Relaxed structures: In5P4As

One point defect at a time was put into In5P4As: P vacancy (site 2 of 4); In vacancy (site 4 of 5). The perfect cell has 30 atoms. Its lattice was held, and the atoms relaxed.

In5P4As (Cm), relaxed in PBEsol (VASP):
{"group": "Cm", "cell": {"a": 13.884, "b": 4.187, "c": 10.254, "beta": 119.52}, "sites": [["As", "2a", 0.0992, 0.5, 0.6491], ["In", "2a", 0.0012, 0, 0.9988], ["In", "2a", 0.0985, 0.5, 0.3926], ["In", "2a", 0.2044, 0, 0.8079], ["In", "2a", 0.3012, 0.5, 0.2017], ["In", "2a", 0.3947, 0, 0.599], ["P", "2a", 0.2018, 0, 0.0544], ["P", "2a", 0.2986, 0.5, 0.4487], ["P", "2a", 0.4016, 0, 0.8518], ["P", "2a", 0.4989, 0.5, 0.246]]}

A neutral P vacancy (site 2 of 4) in In5P4As (Cm), 30-atom cell, spin-polarized, relaxed in r2SCAN (VASP):
29
Lattice="6.9719 -6.3072 -0.0009 6.9719 6.3072 -0.0009 -5.0717 0 8.9633" pbc="T T T"
In 6.888 2.102 0
In 7.173 -2.2 0.136
In 0.201 0.098 0.137
P 7.632 0.041 1.325
P 7.632 4.164 1.325
In 2.485 2.102 1.418
In 3.195 -2.054 1.728
In 10.167 -0.049 1.727
As 3.704 0.168 3.013
As 3.704 4.037 3.013
As 3.805 -4.205 3.119
In 6.324 0.083 3.52
In 6.324 4.122 3.52
In 6.242 -4.205 3.957
P 7.007 -2.012 4.915
P 0.035 -0.09 4.915
P 6.989 2.102 4.963
In 2.571 0 5.388
In 2.571 4.205 5.388
In 2.544 -4.205 5.473
P 3.219 -2.08 6.755
P -3.753 -0.023 6.756
P 3.154 2.102 6.758
In 5.761 -2.059 7.181
In -1.21 -0.044 7.182
In 5.71 2.102 7.206
P -0.487 -2.141 8.531
P 6.485 0.039 8.53
P -0.723 2.102 8.495

A neutral P vacancy (site 2 of 4) in In5P4As (Cm), 30-atom cell, spin-polarized, relaxed in PBEsol (VASP):
29
Lattice="6.942 -6.281 -0.0013 6.942 6.281 -0.0013 -5.0505 0 8.9237" pbc="T T T"
In 6.844 2.094 0.019
In 7.084 -2.196 0.122
In 0.142 0.103 0.123
P 7.591 0.018 1.323
P 7.591 4.169 1.323
In 2.459 2.094 1.531
In 3.176 -2.056 1.719
In 10.118 -0.038 1.718
As 3.696 0.148 3.029
As 3.696 4.039 3.029
As 3.855 -4.187 3.089
In 6.316 0.07 3.528
In 6.316 4.117 3.528
In 6.407 -4.187 3.668
P 6.967 -2.031 4.886
P 0.025 -0.062 4.887
P 6.98 2.094 4.939
In 2.571 -4.187 5.426
In 2.538 -0.014 5.386
In 2.538 4.201 5.386
P 3.202 -2.086 6.745
P -3.74 -0.008 6.746
P 3.119 2.094 6.738
In 5.734 -2.091 7.142
In -1.208 -0.003 7.144
In 5.672 2.094 7.158
P -0.514 -2.123 8.473
P 6.428 0.029 8.472
P -0.754 2.094 8.528

A neutral In vacancy (site 4 of 5) in In5P4As (Cm), 30-atom cell, relaxed in r2SCAN (VASP):
29
Lattice="6.9719 -6.3072 -0.0009 6.9719 6.3072 -0.0009 -5.0717 0 8.9633" pbc="T T T"
P 7.577 -4.196 1.334
P 7.577 -0.008 1.334
P 7.588 4.205 1.319
In 10.13 -0.005 1.641
In 3.158 2.107 1.642
In 3.157 -2.102 1.722
As 3.826 -4.216 3.148
As 3.826 0.011 3.148
As 3.776 4.205 3.138
In 6.438 -4.139 3.65
In 6.438 -0.066 3.65
In 6.392 4.205 3.592
P 0.027 -0.005 4.94
P 6.999 2.107 4.939
P 6.88 -2.102 5.118
In 2.428 4.205 5.437
In 2.556 -4.147 5.49
In 2.556 -0.058 5.49
P 3.156 2.108 6.75
P 3.156 6.302 6.75
P 3.359 -2.102 6.798
In -1.275 0.037 7.161
In 5.697 2.065 7.16
P 6.296 -0.081 8.396
P -0.676 2.184 8.397
P -0.629 -2.102 8.472
In 1.922 -2.102 8.908
In 8.792 -0.005 8.953
In 1.82 2.107 8.954

A neutral In vacancy (site 4 of 5) in In5P4As (Cm), 30-atom cell, relaxed in PBEsol (VASP):
29
Lattice="6.942 -6.281 -0.0013 6.942 6.281 -0.0013 -5.0505 0 8.9237" pbc="T T T"
P 7.538 -4.18 1.328
P 7.538 -0.007 1.328
P 7.549 4.187 1.313
In 10.092 -0.006 1.598
In 3.15 2.1 1.599
In 3.147 -2.094 1.711
As 3.819 -4.21 3.131
As 3.819 0.022 3.131
As 3.739 4.187 3.125
In 6.355 4.187 3.579
In 6.427 -4.104 3.651
In 6.427 -0.083 3.651
P 0.033 -0.005 4.927
P 6.975 2.099 4.925
P 6.799 -2.094 5.184
In 2.394 4.187 5.423
In 2.556 -4.119 5.475
In 2.556 -0.068 5.475
P -3.8 -0.004 6.729
P 3.142 2.098 6.728
P 3.437 -2.094 6.778
In -1.261 0.056 7.147
In 5.681 2.038 7.146
P 6.239 -0.174 8.294
P -0.703 2.268 8.295
P -0.617 -2.094 8.428
In 1.932 -2.094 8.848
In 8.723 -0.004 8.912
In 1.781 2.098 8.913
